Relaxed structures: MgBe4SSe4

Biaxial strain was applied to MgBe4SSe4 in the (10-10) plane. Positive strain is tensile. Indices refer to the conventional cell of the ordered crystal (R3m). The atoms and the rest of the lattice relaxed, so that the only stress is the imposed one.

MgBe4SSe4 (R3m), relaxed in r2SCAN (VASP):
{"group": "R3m", "cell": {"a": 3.704, "c": 46.144}, "sites": [["Be", "3a", 0, 0, 0.2059], ["Be", "3a", 0, 0, 0.3937], ["Be", "3a", 0, 0, 0.6034], ["Be", "3a", 0, 0, 0.9959], ["Mg", "3a", 0, 0, 0.7989], ["S", "3a", 0, 0, 0.9505], ["Se", "3a", 0, 0, 0.1578], ["Se", "3a", 0, 0, 0.3455], ["Se", "3a", 0, 0, 0.5551], ["Se", "3a", 0, 0, 0.7433]]}

MgBe4SSe4 (R3m), +1% biaxial strain in the (10-10) plane, relaxed in r2SCAN (VASP):
{"group": "Cm", "cell": {"a": 6.378, "b": 3.741, "c": 15.671, "beta": 97.54}, "sites": [["Be", "2a", 0.1038, 0.5, 0.81], ["Be", "2a", 0.2059, 0, 0.6175], ["Be", "2a", 0.393, 0, 0.1808], ["Be", "2a", 0.4953, 0.5, 0.9874], ["Mg", "2a", 0.2978, 0.5, 0.3969], ["S", "2a", 0.4507, 0.5, 0.8517], ["Se", "2a", 0.0559, 0.5, 0.6655], ["Se", "2a", 0.1586, 0, 0.4737], ["Se", "2a", 0.2433, 0.5, 0.23], ["Se", "2a", 0.3456, 0, 0.0366]]}

MgBe4SSe4 (R3m), +1% biaxial strain in the (10-10) plane, relaxed in PBEsol (VASP):
{"group": "Cm", "cell": {"a": 6.332, "b": 3.715, "c": 15.625, "beta": 97.49}, "sites": [["Be", "2a", 0.0049, 0, 0.013], ["Be", "2a", 0.1074, 0.5, 0.8202], ["Be", "2a", 0.2939, 0.5, 0.3813], ["Be", "2a", 0.3962, 0, 0.1893], ["Mg", "2a", 0.2024, 0, 0.6038], ["S", "2a", 0.0492, 0, 0.1484], ["Se", "2a", 0.1544, 0.5, 0.9641], ["Se", "2a", 0.257, 0, 0.7715], ["Se", "2a", 0.3408, 0.5, 0.5246], ["Se", "2a", 0.4438, 0, 0.3337]]}

MgBe4SSe4 (R3m), +2% biaxial strain in the (10-10) plane, relaxed in r2SCAN (VASP):
{"group": "Cm", "cell": {"a": 6.342, "b": 3.778, "c": 15.813, "beta": 97.18}, "sites": [["Be", "2a", 0.1043, 0.5, 0.8098], ["Be", "2a", 0.206, 0, 0.6174], ["Be", "2a", 0.3923, 0, 0.1806], ["Be", "2a", 0.4947, 0.5, 0.9872], ["Mg", "2a", 0.2967, 0.5, 0.3971], ["S", "2a", 0.4509, 0.5, 0.8518], ["Se", "2a", 0.0567, 0.5, 0.6656], ["Se", "2a", 0.1594, 0, 0.4738], ["Se", "2a", 0.2432, 0.5, 0.2301], ["Se", "2a", 0.3457, 0, 0.0367]]}

MgBe4SSe4 (R3m), +2% biaxial strain in the (10-10) plane, relaxed in PBEsol (VASP):
{"group": "Cm", "cell": {"a": 6.295, "b": 3.751, "c": 15.765, "beta": 97.1}, "sites": [["Be", "2a", 0.104, 0.5, 0.8104], ["Be", "2a", 0.2061, 0, 0.6185], ["Be", "2a", 0.3918, 0, 0.1795], ["Be", "2a", 0.4944, 0.5, 0.9868], ["Mg", "2a", 0.2966, 0.5, 0.3964], ["S", "2a", 0.4512, 0.5, 0.8518], ["Se", "2a", 0.057, 0.5, 0.6665], ["Se", "2a", 0.16, 0, 0.4755], ["Se", "2a", 0.2431, 0.5, 0.2287], ["Se", "2a", 0.3458, 0, 0.036]]}

MgBe4SSe4 (R3m), +3% biaxial strain in the (10-10) plane, relaxed in r2SCAN (VASP):
{"group": "Cm", "cell": {"a": 6.308, "b": 3.815, "c": 15.955, "beta": 96.84}, "sites": [["Be", "2a", 0.1049, 0.5, 0.8096], ["Be", "2a", 0.2063, 0, 0.6172], ["Be", "2a", 0.3915, 0, 0.1803], ["Be", "2a", 0.4941, 0.5, 0.9871], ["Mg", "2a", 0.2957, 0.5, 0.3973], ["S", "2a", 0.4511, 0.5, 0.852], ["Se", "2a", 0.0576, 0.5, 0.6657], ["Se", "2a", 0.1602, 0, 0.4739], ["Se", "2a", 0.243, 0.5, 0.2301], ["Se", "2a", 0.3456, 0, 0.0367]]}

MgBe4SSe4 (R3m), +3% biaxial strain in the (10-10) plane, relaxed in PBEsol (VASP):
{"group": "Cm", "cell": {"a": 6.259, "b": 3.788, "c": 15.906, "beta": 96.72}, "sites": [["Be", "2a", 0.1043, 0.5, 0.8102], ["Be", "2a", 0.2062, 0, 0.6183], ["Be", "2a", 0.3909, 0, 0.1792], ["Be", "2a", 0.4938, 0.5, 0.9866], ["Mg", "2a", 0.2957, 0.5, 0.3967], ["S", "2a", 0.4515, 0.5, 0.852], ["Se", "2a", 0.058, 0.5, 0.6666], ["Se", "2a", 0.161, 0, 0.4756], ["Se", "2a", 0.2429, 0.5, 0.2287], ["Se", "2a", 0.3459, 0, 0.036]]}

MgBe4SSe4 (R3m), +3% biaxial strain in the (10-10) plane, other dimensions held, relaxed in r2SCAN (VASP):
{"group": "Cm", "cell": {"a": 6.416, "b": 3.815, "c": 15.987, "beta": 97.69}, "sites": [["Be", "2a", 0.0045, 0, 0.0128], ["Be", "2a", 0.1056, 0.5, 0.8195], ["Be", "2a", 0.2952, 0.5, 0.3828], ["Be", "2a", 0.3955, 0, 0.1904], ["Mg", "2a", 0.2054, 0, 0.6022], ["S", "2a", 0.0493, 0, 0.148], ["Se", "2a", 0.1534, 0.5, 0.9633], ["Se", "2a", 0.2546, 0, 0.7699], ["Se", "2a", 0.3422, 0.5, 0.5265], ["Se", "2a", 0.4444, 0, 0.3345]]}

MgBe4SSe4 (R3m), +3% biaxial strain in the (10-10) plane, other dimensions held, relaxed in PBEsol (VASP):
{"group": "Cm", "cell": {"a": 6.37, "b": 3.788, "c": 15.94, "beta": 97.65}, "sites": [["Be", "2a", 0.0046, 0, 0.0133], ["Be", "2a", 0.1057, 0.5, 0.8206], ["Be", "2a", 0.2956, 0.5, 0.3816], ["Be", "2a", 0.396, 0, 0.1898], ["Mg", "2a", 0.2058, 0, 0.6028], ["S", "2a", 0.0491, 0, 0.1481], ["Se", "2a", 0.1531, 0.5, 0.9641], ["Se", "2a", 0.2542, 0, 0.7714], ["Se", "2a", 0.3417, 0.5, 0.5247], ["Se", "2a", 0.4444, 0, 0.3336]]}
